Relaxed structures: Sn2SeTe

Biaxial strain was applied to Sn2SeTe in the (100) plane. Positive strain is tensile. Indices refer to the conventional cell of the ordered crystal (P4/mmm). On the cubic axes of the simpler crystal in which Se and Te aren't told apart, (100) is of the type {110}. The atoms and the rest of the lattice relaxed, so that the only stress is the imposed one.

Sn2SeTe (P4/mmm), unstable to distortion according to a learned potential, relaxed in r2SCAN+rVV10 (VASP):
{"group": "P4/mmm", "cell": {"a": 4.357, "c": 6.177}, "sites": [["Se", "1b", 0, 0, 0.5], ["Sn", "1a", 0, 0, 0], ["Sn", "1d", 0.5, 0.5, 0.5], ["Te", "1c", 0.5, 0.5, 0]]}

Sn2SeTe (P4/mmm), +0.75% biaxial strain in the (100) plane, relaxed in r2SCAN (VASP):
{"group": "Pmmm", "cell": {"a": 4.363, "b": 4.418, "c": 6.263}, "sites": [["Se", "1c", 0, 0, 0.5], ["Sn", "1a", 0, 0, 0], ["Sn", "1h", 0.5, 0.5, 0.5], ["Te", "1f", 0.5, 0.5, 0]]}

Sn2SeTe (P4/mmm), +0.75% biaxial strain in the (100) plane, relaxed in PBEsol (VASP):
{"group": "Pmmm", "cell": {"a": 4.309, "b": 4.364, "c": 6.19}, "sites": [["Se", "1c", 0, 0, 0.5], ["Sn", "1a", 0, 0, 0], ["Sn", "1h", 0.5, 0.5, 0.5], ["Te", "1f", 0.5, 0.5, 0]]}

Sn2SeTe (P4/mmm), +0.75% biaxial strain in the (100) plane, relaxed in LDA (GPAW):
{"group": "Pmmm", "cell": {"a": 4.265, "b": 4.319, "c": 6.125}, "sites": [["Se", "1c", 0, 0, 0.5], ["Sn", "1a", 0, 0, 0], ["Sn", "1h", 0.5, 0.5, 0.5], ["Te", "1f", 0.5, 0.5, 0]]}

Sn2SeTe (P4/mmm), +0.75% biaxial strain in the (100) plane, relaxed in r2SCAN+rVV10 (VASP):
{"group": "Pmmm", "cell": {"a": 4.335, "b": 4.39, "c": 6.223}, "sites": [["Se", "1c", 0, 0, 0.5], ["Sn", "1a", 0, 0, 0], ["Sn", "1h", 0.5, 0.5, 0.5], ["Te", "1f", 0.5, 0.5, 0]]}

Sn2SeTe (P4/mmm), +1.5% biaxial strain in the (100) plane, relaxed in r2SCAN (VASP):
{"group": "Pmmm", "cell": {"a": 4.339, "b": 4.451, "c": 6.31}, "sites": [["Se", "1c", 0, 0, 0.5], ["Sn", "1a", 0, 0, 0], ["Sn", "1h", 0.5, 0.5, 0.5], ["Te", "1f", 0.5, 0.5, 0]]}

Sn2SeTe (P4/mmm), +1.5% biaxial strain in the (100) plane, relaxed in PBEsol (VASP):
{"group": "Pmmm", "cell": {"a": 4.288, "b": 4.397, "c": 6.236}, "sites": [["Se", "1c", 0, 0, 0.5], ["Sn", "1a", 0, 0, 0], ["Sn", "1h", 0.5, 0.5, 0.5], ["Te", "1f", 0.5, 0.5, 0]]}

Sn2SeTe (P4/mmm), +1.5% biaxial strain in the (100) plane, relaxed in LDA (GPAW):
{"group": "Pmmm", "cell": {"a": 4.243, "b": 4.351, "c": 6.171}, "sites": [["Se", "1c", 0, 0, 0.5], ["Sn", "1a", 0, 0, 0], ["Sn", "1h", 0.5, 0.5, 0.5], ["Te", "1f", 0.5, 0.5, 0]]}

Sn2SeTe (P4/mmm), +1.5% biaxial strain in the (100) plane, relaxed in r2SCAN+rVV10 (VASP):
{"group": "Pmmm", "cell": {"a": 4.313, "b": 4.423, "c": 6.269}, "sites": [["Se", "1c", 0, 0, 0.5], ["Sn", "1a", 0, 0, 0], ["Sn", "1h", 0.5, 0.5, 0.5], ["Te", "1f", 0.5, 0.5, 0]]}

Sn2SeTe (P4/mmm), +2.25% biaxial strain in the (100) plane, relaxed in r2SCAN (VASP):
{"group": "Pmmm", "cell": {"a": 4.318, "b": 4.484, "c": 6.357}, "sites": [["Se", "1c", 0, 0, 0.5], ["Sn", "1a", 0, 0, 0], ["Sn", "1h", 0.5, 0.5, 0.5], ["Te", "1f", 0.5, 0.5, 0]]}

Sn2SeTe (P4/mmm), +2.25% biaxial strain in the (100) plane, relaxed in PBEsol (VASP):
{"group": "Pmmm", "cell": {"a": 4.266, "b": 4.429, "c": 6.282}, "sites": [["Se", "1c", 0, 0, 0.5], ["Sn", "1a", 0, 0, 0], ["Sn", "1h", 0.5, 0.5, 0.5], ["Te", "1f", 0.5, 0.5, 0]]}

Sn2SeTe (P4/mmm), +2.25% biaxial strain in the (100) plane, relaxed in LDA (GPAW):
{"group": "Pmmm", "cell": {"a": 4.221, "b": 4.383, "c": 6.217}, "sites": [["Se", "1c", 0, 0, 0.5], ["Sn", "1a", 0, 0, 0], ["Sn", "1h", 0.5, 0.5, 0.5], ["Te", "1f", 0.5, 0.5, 0]]}

Sn2SeTe (P4/mmm), +2.25% biaxial strain in the (100) plane, relaxed in r2SCAN+rVV10 (VASP):
{"group": "Pmmm", "cell": {"a": 4.29, "b": 4.455, "c": 6.315}, "sites": [["Se", "1c", 0, 0, 0.5], ["Sn", "1a", 0, 0, 0], ["Sn", "1h", 0.5, 0.5, 0.5], ["Te", "1f", 0.5, 0.5, 0]]}

Sn2SeTe (P4/mmm), +2.25% biaxial strain in the (100) plane, other dimensions held, relaxed in r2SCAN (VASP):
{"group": "Pmmm", "cell": {"a": 4.385, "b": 4.484, "c": 6.357}, "sites": [["Se", "1c", 0, 0, 0.5], ["Sn", "1a", 0, 0, 0], ["Sn", "1h", 0.5, 0.5, 0.5], ["Te", "1f", 0.5, 0.5, 0]]}

Sn2SeTe (P4/mmm), +2.25% biaxial strain in the (100) plane, other dimensions held, relaxed in PBEsol (VASP):
{"group": "Pmmm", "cell": {"a": 4.332, "b": 4.429, "c": 6.282}, "sites": [["Se", "1c", 0, 0, 0.5], ["Sn", "1a", 0, 0, 0], ["Sn", "1h", 0.5, 0.5, 0.5], ["Te", "1f", 0.5, 0.5, 0]]}

Sn2SeTe (P4/mmm), +2.25% biaxial strain in the (100) plane, other dimensions held, relaxed in LDA (GPAW):
{"group": "Pmmm", "cell": {"a": 4.287, "b": 4.383, "c": 6.217}, "sites": [["Se", "1c", 0, 0, 0.5], ["Sn", "1a", 0, 0, 0], ["Sn", "1h", 0.5, 0.5, 0.5], ["Te", "1f", 0.5, 0.5, 0]]}

Sn2SeTe (P4/mmm), +2.25% biaxial strain in the (100) plane, other dimensions held, relaxed in r2SCAN+rVV10 (VASP):
{"group": "Pmmm", "cell": {"a": 4.357, "b": 4.455, "c": 6.315}, "sites": [["Se", "1c", 0, 0, 0.5], ["Sn", "1a", 0, 0, 0], ["Sn", "1h", 0.5, 0.5, 0.5], ["Te", "1f", 0.5, 0.5, 0]]}
